ScZrFeSi2 (C2/m)

This crystal was derived from ScZrFeGe2 (C2/m) by replacing Ge by Si.

r2SCAN: meta-GGA DFT (our DFT code), gave the structure
HSE06: hybrid DFT (our DFT code), relaxed for itself
PBEsol: plane-wave DFT (our DFT code), relaxed for itself
MACE-MPA-0: machine-learned potential, relaxed for itself

Computing times, on virtual CPUs of a shared AMD EPYC server
Method | k-points | One run
r2SCAN (our DFT code) | 10×10×4 | 2 min on 1 CPU
r2SCAN (VASP) | 10×10×4 | not given
PBEsol (our DFT code) | 10×10×4 | 74 s on 1 CPU
MS0 (VASP) | 10×10×4 | not given
r2SCAN+rVV10 (our DFT code) | 10×10×4 | 95 s on 1 CPU
HSE06 (our DFT code) | 10×10×4 | 94 s on 8 CPUs
HSE12s (our DFT code) | 10×10×4 | 82 s on 8 CPUs
MACE-MPA-0 | n/a | under 1 s on 1 CPU
One run is the wall time to compute the 10-atom cell from scratch, at fixed geometry with those k-points, plus any analysis of its bands, orbitals and charges, which differs between methods.

The properties listed below are for a state with no moment on Fe. HSE06 tends to make a metal's bands too wide and its moments too large, so a GGA is often nearer to measurement. The density of states is a broadened average over interpolated bands, and can be 20% or more from the value at the Fermi level itself.

The crystal is monoclinic (C2/m). Its primitive cell in POSCAR format:
ScZrFeSi2
1.0
4.9182 -1.9554 -0.023
4.9182 1.9554 -0.023
-4.5555 0 8.308
Sc Fe Si Zr
2 2 4 2
Direct
0.0015 0.0015 0.1722
0.9985 0.9985 0.8278
0.2744 0.2744 0.1246
0.7256 0.7256 0.8754
0.3508 0.3508 0.9319
0.6492 0.6492 0.0681
0.4911 0.4911 0.6264
0.5089 0.5089 0.3736
0.1871 0.1871 0.6024
0.8129 0.8129 0.3976

At 0 K, MACE-MPA-0 finds no imaginary vibration in a supercell of 40 atoms.

Formation energy (eV/atom): r2SCAN gives −0.750, HSE06 gives −0.625, PBEsol gives −0.892, MACE-MPA-0 gives −0.824
Volume per atom (Å³): r2SCAN gives 15.94, HSE06 gives 15.80, PBEsol gives 15.62, MACE-MPA-0 gives 15.98
Bulk modulus (GPa): MACE-MPA-0 gives 131
Density of states within 0.4 eV of E_F (states/eV per atom): r2SCAN gives 0.61, HSE06 gives 0.43, PBEsol gives 0.68

It has no band gap in r2SCAN, and the states at the Fermi level are mainly Fe d and Zr d. It has none in HSE06 or HSE12s either.